Computed properties of In6BP4As3 (R3m)

This crystal was modelled from In6GaP4As3 (R3m; itself made from InP by substitution) by replacing Ga by B.

The geometry is from r2SCAN (500 eV cutoff) under symmetry constraints. Values from PBEsol and the machine-learned potential PET-OMat-S follow a separate relaxation.

Computing times, on virtual CPUs of a shared Intel Xeon server
Method | k-points | One run
r2SCAN | 7×7×7 | 3.3 min on 6 CPUs
PBEsol | 7×7×7 | 4 min on 2 CPUs
r2SCAN+rVV10 | 7×7×7 | 3.1 min on 2 CPUs
HSE06 | 4×4×4 | 4.1 min on 4 CPUs
PET-OMat-S | n/a | under 1 s on 1 CPU
One run is the wall time to compute the 14-atom cell from scratch, at fixed geometry with those k-points, plus any analysis of its bands, orbitals and charges, which differs between methods. Semilocal runs correct the energies, forces and stresses of HSE06 for a coarse k-mesh, and a single run's time leaves them out.

The formation energy's elemental references include orthorhombic P.

Trigonal, R3m (No. 160, hexagonal axes), with a = 4.123 Å, c = 71.079 Å
P 3a (0, 0, 0.2527), 3a (0, 0, 0.5376), 3a (0, 0, 0.8226), 3a (0, 0, 0.3899)
B 3a (0, 0, 0.9981)
As 3a (0, 0, 0.9692), 3a (0, 0, 0.1065), 3a (0, 0, 0.6734)
In 3a (0, 0, 0.2884), 3a (0, 0, 0.5735), 3a (0, 0, 0.8584), 3a (0, 0, 0.1434), 3a (0, 0, 0.4256), 3a (0, 0, 0.7106)

B has 4 As at 2.05 to 2.46 Å.

Method | Formation energy (eV/atom) | Volume per atom (Å³) | Bulk modulus (GPa) | Highest TO phonon at Γ (cm⁻¹)
r2SCAN | −0.189 | 24.92 | n/a | 621
PBEsol | −0.034 | 24.55 | n/a | 616
PET-OMat-S | −0.059 | 25.61 | 58 | 587

It has no band gap in r2SCAN.

At 0 K, r2SCAN finds no imaginary vibration at the zone centre, though PET-OMat-S finds it unstable, with imaginary vibration in a supercell of 56 atoms (down to 54i cm⁻¹).